Relaxed structures: Co4Ga3Ge

A uniaxial stress strained Co4Ga3Ge along [110]. Positive strain is tensile. Indices refer to the conventional cell of the ordered crystal (P4/mmm). The atoms and the rest of the lattice relaxed, so that the only stress is the imposed one.

Co4Ga3Ge (P4/mmm), spin-polarized, relaxed in r2SCAN:
{"group": "P4/mmm", "cell": {"a": 2.859, "c": 11.461}, "sites": [["Co", "2g", 0, 0, 0.1249], ["Co", "2g", 0, 0, 0.3796], ["Ga", "1c", 0.5, 0.5, 0], ["Ga", "2h", 0.5, 0.5, 0.2477], ["Ge", "1d", 0.5, 0.5, 0.5]]}

Co4Ga3Ge (P4/mmm), spin-polarized, relaxed in r2SCAN+rVV10:
{"group": "P4/mmm", "cell": {"a": 2.85, "c": 11.418}, "sites": [["Co", "2g", 0, 0, 0.1249], ["Co", "2g", 0, 0, 0.3795], ["Ga", "1c", 0.5, 0.5, 0], ["Ga", "2h", 0.5, 0.5, 0.2478], ["Ge", "1d", 0.5, 0.5, 0.5]]}

Co4Ga3Ge (P4/mmm), spin-polarized, relaxed in HSE06 (doubtful):
{"group": "P4/mmm", "cell": {"a": 2.871, "c": 11.554}, "sites": [["Co", "2g", 0, 0, 0.1262], ["Co", "2g", 0, 0, 0.3818], ["Ga", "1c", 0.5, 0.5, 0], ["Ga", "2h", 0.5, 0.5, 0.2491], ["Ge", "1d", 0.5, 0.5, 0.5]]}

Co4Ga3Ge (P4/mmm), spin-polarized, relaxed in HSE12s (doubtful):
{"group": "P4/mmm", "cell": {"a": 3.091, "c": 12.372}, "sites": [["Co", "2g", 0, 0, 0.1223], ["Co", "2g", 0, 0, 0.37], ["Ga", "1c", 0.5, 0.5, 0], ["Ga", "2h", 0.5, 0.5, 0.2456], ["Ge", "1d", 0.5, 0.5, 0.5]]}

Co4Ga3Ge (P4/mmm), -0.5% uniaxial strain along [110], spin-polarized, relaxed in r2SCAN:
{"group": "Cmmm", "cell": {"a": 4.023, "b": 4.046, "c": 11.493}, "sites": [["Co", "4k", 0, 0, 0.125], ["Co", "4k", 0, 0, 0.3797], ["Ga", "2b", 0, 0.5, 0], ["Ga", "4l", 0, 0.5, 0.2478], ["Ge", "2c", 0, 0.5, 0.5]]}

Co4Ga3Ge (P4/mmm), -0.5% uniaxial strain along [110], spin-polarized, relaxed in PBEsol:
{"group": "Cmmm", "cell": {"a": 4.004, "b": 4.024, "c": 11.479}, "sites": [["Co", "4k", 0, 0, 0.1245], ["Co", "4k", 0, 0, 0.3785], ["Ga", "2b", 0, 0.5, 0], ["Ga", "4l", 0, 0.5, 0.2483], ["Ge", "2c", 0, 0.5, 0.5]]}

Co4Ga3Ge (P4/mmm), -0.5% uniaxial strain along [110], spin-polarized, relaxed in HSE06 (doubtful):
{"group": "Cmmm", "cell": {"a": 4.039, "b": 4.064, "c": 11.58}, "sites": [["Co", "4k", 0, 0, 0.1263], ["Co", "4k", 0, 0, 0.3819], ["Ga", "2b", 0, 0.5, 0], ["Ga", "4l", 0, 0.5, 0.2493], ["Ge", "2c", 0, 0.5, 0.5]]}

Co4Ga3Ge (P4/mmm), -0.5% uniaxial strain along [110], spin-polarized, relaxed in HSE12s (doubtful):
{"group": "Cmmm", "cell": {"a": 4.326, "b": 4.399, "c": 12.422}, "sites": [["Co", "4k", 0, 0, 0.122], ["Co", "4k", 0, 0, 0.3693], ["Ga", "2b", 0, 0.5, 0], ["Ga", "4l", 0, 0.5, 0.2445], ["Ge", "2c", 0, 0.5, 0.5]]}

Co4Ga3Ge (P4/mmm), +0.5% uniaxial strain along [110], spin-polarized, relaxed in r2SCAN:
{"group": "Cmmm", "cell": {"a": 4.041, "b": 4.064, "c": 11.433}, "sites": [["Co", "4k", 0, 0, 0.1249], ["Co", "4k", 0, 0, 0.3795], ["Ga", "2b", 0, 0.5, 0], ["Ga", "4l", 0, 0.5, 0.2477], ["Ge", "2c", 0, 0.5, 0.5]]}

Co4Ga3Ge (P4/mmm), +0.5% uniaxial strain along [110], spin-polarized, relaxed in PBEsol:
{"group": "Cmmm", "cell": {"a": 4.024, "b": 4.044, "c": 11.401}, "sites": [["Co", "4k", 0, 0, 0.1245], ["Co", "4k", 0, 0, 0.3784], ["Ga", "2b", 0, 0.5, 0], ["Ga", "4l", 0, 0.5, 0.2481], ["Ge", "2c", 0, 0.5, 0.5]]}

Co4Ga3Ge (P4/mmm), +0.5% uniaxial strain along [110], spin-polarized, relaxed in HSE06 (doubtful):
{"group": "Cmmm", "cell": {"a": 4.055, "b": 4.08, "c": 11.536}, "sites": [["Co", "4k", 0, 0, 0.1262], ["Co", "4k", 0, 0, 0.3818], ["Ga", "2b", 0, 0.5, 0], ["Ga", "4l", 0, 0.5, 0.249], ["Ge", "2c", 0, 0.5, 0.5]]}

Co4Ga3Ge (P4/mmm), +0.5% uniaxial strain along [110], spin-polarized, relaxed in HSE12s (doubtful):
{"group": "Cmmm", "cell": {"a": 4.37, "b": 4.376, "c": 12.365}, "sites": [["Co", "4k", 0, 0, 0.1223], ["Co", "4k", 0, 0, 0.37], ["Ga", "2b", 0, 0.5, 0], ["Ga", "4l", 0, 0.5, 0.2456], ["Ge", "2c", 0, 0.5, 0.5]]}

Co4Ga3Ge (P4/mmm), +1% uniaxial strain along [110], spin-polarized, relaxed in r2SCAN:
{"group": "Cmmm", "cell": {"a": 4.038, "b": 4.084, "c": 11.405}, "sites": [["Co", "4k", 0, 0, 0.1249], ["Co", "4k", 0, 0, 0.3794], ["Ga", "2b", 0, 0.5, 0], ["Ga", "4l", 0, 0.5, 0.2476], ["Ge", "2c", 0, 0.5, 0.5]]}

Co4Ga3Ge (P4/mmm), +1% uniaxial strain along [110], spin-polarized, relaxed in PBEsol:
{"group": "Cmmm", "cell": {"a": 4.024, "b": 4.065, "c": 11.365}, "sites": [["Co", "4k", 0, 0, 0.1245], ["Co", "4k", 0, 0, 0.3783], ["Ga", "2b", 0, 0.5, 0], ["Ga", "4l", 0, 0.5, 0.248], ["Ge", "2c", 0, 0.5, 0.5]]}

Co4Ga3Ge (P4/mmm), +1% uniaxial strain along [110], spin-polarized, relaxed in r2SCAN+rVV10:
{"group": "Cmmm", "cell": {"a": 4.027, "b": 4.071, "c": 11.36}, "sites": [["Co", "4k", 0, 0, 0.1249], ["Co", "4k", 0, 0, 0.3793], ["Ga", "2b", 0, 0.5, 0], ["Ga", "4l", 0, 0.5, 0.2477], ["Ge", "2c", 0, 0.5, 0.5]]}

Co4Ga3Ge (P4/mmm), +1% uniaxial strain along [110], spin-polarized, relaxed in HSE06 (doubtful):
{"group": "Cmmm", "cell": {"a": 4.051, "b": 4.1, "c": 11.518}, "sites": [["Co", "4k", 0, 0, 0.1262], ["Co", "4k", 0, 0, 0.3817], ["Ga", "2b", 0, 0.5, 0], ["Ga", "4l", 0, 0.5, 0.249], ["Ge", "2c", 0, 0.5, 0.5]]}

Co4Ga3Ge (P4/mmm), +1% uniaxial strain along [110], spin-polarized, relaxed in HSE12s (doubtful):
{"group": "Cmmm", "cell": {"a": 4.332, "b": 4.391, "c": 12.428}, "sites": [["Co", "4k", 0, 0, 0.122], ["Co", "4k", 0, 0, 0.3692], ["Ga", "2b", 0, 0.5, 0], ["Ga", "4l", 0, 0.5, 0.2447], ["Ge", "2c", 0, 0.5, 0.5]]}

Co4Ga3Ge (P4/mmm), +1% uniaxial strain along [110], other dimensions held, spin-polarized, relaxed in r2SCAN:
{"group": "Cmmm", "cell": {"a": 4.044, "b": 4.084, "c": 11.461}, "sites": [["Co", "4k", 0, 0, 0.1249], ["Co", "4k", 0, 0, 0.3795], ["Ga", "2b", 0, 0.5, 0], ["Ga", "4l", 0, 0.5, 0.2477], ["Ge", "2c", 0, 0.5, 0.5]]}

Co4Ga3Ge (P4/mmm), +1% uniaxial strain along [110], other dimensions held, spin-polarized, relaxed in PBEsol:
{"group": "Cmmm", "cell": {"a": 4.024, "b": 4.065, "c": 11.439}, "sites": [["Co", "4k", 0, 0, 0.1245], ["Co", "4k", 0, 0, 0.3784], ["Ga", "2b", 0, 0.5, 0], ["Ga", "4l", 0, 0.5, 0.2481], ["Ge", "2c", 0, 0.5, 0.5]]}

Co4Ga3Ge (P4/mmm), +1% uniaxial strain along [110], other dimensions held, spin-polarized, relaxed in HSE06 (doubtful):
{"group": "Cmmm", "cell": {"a": 4.06, "b": 4.1, "c": 11.558}, "sites": [["Co", "4k", 0, 0, 0.1264], ["Co", "4k", 0, 0, 0.382], ["Ga", "2b", 0, 0.5, 0], ["Ga", "4l", 0, 0.5, 0.2493], ["Ge", "2c", 0, 0.5, 0.5]]}

Co4Ga3Ge (P4/mmm), +1% uniaxial strain along [110], other dimensions held, spin-polarized, relaxed in HSE12s (doubtful):
{"group": "Cmmm", "cell": {"a": 4.348, "b": 4.391, "c": 12.501}, "sites": [["Co", "4k", 0, 0, 0.1219], ["Co", "4k", 0, 0, 0.3691], ["Ga", "2b", 0, 0.5, 0], ["Ga", "4l", 0, 0.5, 0.2448], ["Ge", "2c", 0, 0.5, 0.5]]}
